Relaxed structures: GeCrTe3

Biaxial strain was applied to a sheet of GeCrTe3 in its plane. Positive strain is tensile. Only the atoms relaxed in the strained cells.

A sheet of GeCrTe3, +0.8% biaxial strain in its plane, spin-polarized, relaxed in PBEsol (VASP):
10
Lattice="3.4212 5.9257 0 -6.8424 0 0 0 0 16.4001" pbc="T T F"
Te -2.562 0 6.515
Te 1.281 2.219 6.515
Te -2.14 3.707 6.515
Ge 0 0 7.005
Cr -3.421 1.975 8.2
Cr 0 3.95 8.2
Ge 0 0 9.395
Te -4.28 0 9.885
Te -1.281 2.219 9.885
Te 2.14 3.707 9.885

A sheet of GeCrTe3, +1.6% biaxial strain in its plane, spin-polarized, relaxed in PBEsol (VASP):
10
Lattice="3.4484 5.9728 0 -6.8968 0 0 0 0 16.4001" pbc="T T F"
Te -2.574 0 6.53
Te 1.287 2.229 6.53
Te -2.161 3.744 6.53
Ge 0 0 7.005
Cr -3.448 1.991 8.2
Cr 0 3.982 8.2
Ge 0 0 9.395
Te -4.323 0 9.87
Te -1.287 2.229 9.87
Te 2.161 3.744 9.87

A sheet of GeCrTe3, +3.2% biaxial strain in its plane, spin-polarized, relaxed in PBEsol (VASP):
10
Lattice="3.5027 6.0668 0 -7.0054 0 0 0 0 16.4001" pbc="T T F"
Te -2.598 0 6.56
Te 1.299 2.25 6.56
Te -2.204 3.817 6.56
Ge 0 0 7.005
Cr -3.503 2.022 8.2
Cr 0 4.045 8.2
Ge 0 0 9.395
Te -4.408 0 9.84
Te -1.299 2.25 9.84
Te 2.204 3.817 9.84
